Pt4Cu (I4/mmm)

Pt4Cu was derived from Au4Cu (I4/mmm) by replacing Au by Pt.

How was it computed?
The geometry is from r2SCAN (500 eV cutoff) under symmetry constraints. Values from the hybrid HSE06, PBEsol and the machine-learned potential PET-OMat-S follow a separate relaxation.

Computing times, on virtual CPUs of a shared AMD EPYC server
Method | k-points | One run
r2SCAN | 13×13×13 | 82 s on 1 CPU
PBEsol | 13×13×13 | 45 s on 1 CPU
r2SCAN+SOC | 13×13×13 | 72 s on 2 CPUs
HSE06 | 11×11×11 | 35 s on 12 CPUs
HSE12 | 11×11×11 | 40 s on 12 CPUs
PET-OMat-S | n/a | under 1 s on 1 CPU
One run is the wall time to compute the 5-atom cell from scratch, at fixed geometry with those k-points, plus any analysis of its bands, orbitals and charges, which differs between methods.

HSE06 tends to make a metal's bands too wide and its moments too large, so a GGA is often nearer to measurement. The density of states is a broadened average over interpolated bands, and can be 20% or more from the value at the Fermi level itself.

Where are the atoms?
Tetragonal, I4/mmm (No. 139), with a = 2.759 Å, c = 19.136 Å
Cu 2a (0, 0, 0)
Pt 4e (0, 0, 0.1978), 4e (0, 0, 0.4070)

What does the calculation predict?
Property | r2SCAN | HSE06 | PBEsol | PET-OMat-S
Formation energy (eV/atom) | −0.058 | −0.073 | −0.044 | −0.062
Volume per atom (Å³) | 14.56 | 14.52 | 14.32 | 14.87
Bulk modulus (GPa) | n/a | n/a | 262 | 214
Density of states at E_F (states/eV per atom) | 1.47 | 0.98 | 1.54 | n/a
Shear modulus (GPa) | n/a | n/a | 68 | 57
Debye temperature from elasticity (K) | n/a | n/a | 258 | 237
Highest phonon at Γ (cm⁻¹) | 225 | 220 | 232 | 215

It has no band gap in r2SCAN, and the states at the Fermi level are mainly Pt d. It has none in HSE06 or HSE12 either.

What is known of its stability?
At 0 K, r2SCAN finds no imaginary vibration at the zone centre.